Relaxed structures: CdZnTe2

Films of CdZnTe2 with (11-20) faces were cut to different thicknesses. Each has the bulk's composition, and bare surfaces. Indices refer to the conventional cell of the ordered crystal (P3m1). The in-plane lattice was held at the bulk's, and all atoms relaxed.

CdZnTe2 (P3m1), relaxed in PBE:
{"group": "P3m1", "cell": {"a": 4.51, "c": 14.917}, "sites": [["Cd", "1b", "1/3", "2/3", 0.4953], ["Cd", "1c", "2/3", "1/3", 0.7592], ["Te", "1b", "1/3", "2/3", 0.1869], ["Te", "1b", "1/3", "2/3", 0.6861], ["Te", "1c", "2/3", "1/3", 0.4224], ["Te", "1c", "2/3", "1/3", 0.9506], ["Zn", "1b", "1/3", "2/3", 0.0067], ["Zn", "1c", "2/3", "1/3", 0.2428]]}

The (11-20) surface of CdZnTe2 (P3m1), 4.5 Å film, relaxed in PBE:
16
Lattice="14.9169 0 0 0 7.811 0 0 0 15.2548" pbc="T T F"
Te 4.842 1.278 6.147
Te 8.691 6.504 6.182
Te 12.226 1.199 6.437
Te 0.922 6.635 6.409
Cd 7.414 0.963 7.224
Zn 11.066 6.797 7.23
Zn 14.673 0.981 7.325
Cd 3.564 6.887 7.323
Cd 3.564 2.982 7.932
Zn 14.673 4.887 7.93
Zn 11.066 2.892 8.025
Cd 7.414 4.869 8.031
Te 0.922 2.729 8.846
Te 12.226 5.104 8.818
Te 8.691 2.598 9.073
Te 4.842 5.184 9.108

The (11-20) surface of CdZnTe2 (P3m1), 6.8 Å film, relaxed in PBE:
24
Lattice="14.9169 0 0 0 7.811 0 0 0 17.5097" pbc="T T F"
Te 4.708 1.51 6.207
Te 8.664 6.334 6.24
Te 0.774 6.41 6.438
Te 12.176 1.373 6.465
Cd 7.342 0.887 6.868
Cd 3.461 6.946 6.933
Zn 14.648 0.889 7.121
Zn 11.072 6.895 7.06
Cd 3.875 2.506 8.755
Zn 11.361 2.473 8.755
Te 0.912 2.635 8.755
Te 8.633 2.579 8.755
Te 12.192 5.156 8.755
Zn 0.023 5.304 8.755
Te 4.824 5.252 8.755
Cd 7.761 5.34 8.755
Zn 14.648 0.889 10.389
Zn 11.072 6.895 10.45
Cd 7.342 0.887 10.642
Cd 3.461 6.946 10.577
Te 12.176 1.373 11.045
Te 0.774 6.41 11.071
Te 4.708 1.51 11.303
Te 8.664 6.334 11.27

The (11-20) surface of CdZnTe2 (P3m1), 9.0 Å film, relaxed in PBE:
32
Lattice="14.9169 0 0 0 7.811 0 0 0 19.7645" pbc="T T F"
Te 4.709 1.439 6.109
Te 8.673 6.378 6.161
Te 12.153 1.35 6.506
Te 0.75 6.452 6.468
Cd 7.317 0.874 6.932
Cd 3.424 6.964 7.031
Zn 11.033 6.891 7.141
Zn 14.601 0.89 7.236
Cd 3.789 2.552 8.546
Cd 7.664 5.276 8.556
Zn 11.323 2.541 8.719
Zn 14.91 5.258 8.713
Te 0.878 2.638 8.813
Te 8.613 2.582 8.775
Te 4.776 5.236 8.789
Te 12.179 5.166 8.804
Te 4.776 1.331 10.975
Te 12.179 1.261 10.96
Zn 11.323 6.447 11.046
Te 0.878 6.544 10.952
Te 8.613 6.487 10.99
Zn 14.91 1.353 11.051
Cd 7.664 1.371 11.208
Cd 3.789 6.457 11.219
Zn 14.601 4.796 12.529
Zn 11.033 2.985 12.624
Cd 3.424 3.059 12.734
Cd 7.317 4.779 12.833
Te 0.75 2.547 13.296
Te 12.153 5.256 13.258
Te 8.673 2.472 13.603
Te 4.709 5.345 13.655

The (11-20) surface of CdZnTe2 (P3m1), 11.3 Å film, relaxed in PBE:
40
Lattice="14.9169 0 0 0 7.811 0 0 0 22.0194" pbc="T T F"
Te 4.678 1.463 6.113
Te 8.67 6.363 6.169
Te 12.14 1.358 6.543
Te 0.712 6.438 6.509
Cd 7.296 0.865 6.867
Cd 3.396 6.97 6.966
Zn 11.021 6.896 7.156
Zn 14.585 0.887 7.257
Cd 3.761 2.543 8.579
Cd 7.666 5.284 8.586
Te 8.611 2.591 8.682
Te 4.778 5.22 8.674
Zn 11.316 2.539 8.768
Te 0.862 2.645 8.823
Te 12.16 5.164 8.825
Zn 14.879 5.258 8.772
Te 4.719 1.343 11.01
Cd 7.583 1.331 11.01
Te 12.189 1.29 11.01
Zn 14.914 1.309 11.01
Te 0.84 6.512 11.01
Cd 3.733 6.473 11.01
Te 8.623 6.486 11.01
Zn 11.32 6.507 11.01
Te 0.862 2.645 13.197
Te 12.16 5.164 13.194
Zn 14.879 5.258 13.247
Zn 11.316 2.539 13.251
Te 8.611 2.591 13.337
Te 4.778 5.22 13.345
Cd 3.761 2.543 13.44
Cd 7.666 5.284 13.433
Zn 14.585 0.887 14.763
Zn 11.021 6.896 14.864
Cd 3.396 6.97 15.053
Cd 7.296 0.865 15.152
Te 12.14 1.358 15.476
Te 0.712 6.438 15.511
Te 4.678 1.463 15.906
Te 8.67 6.363 15.85
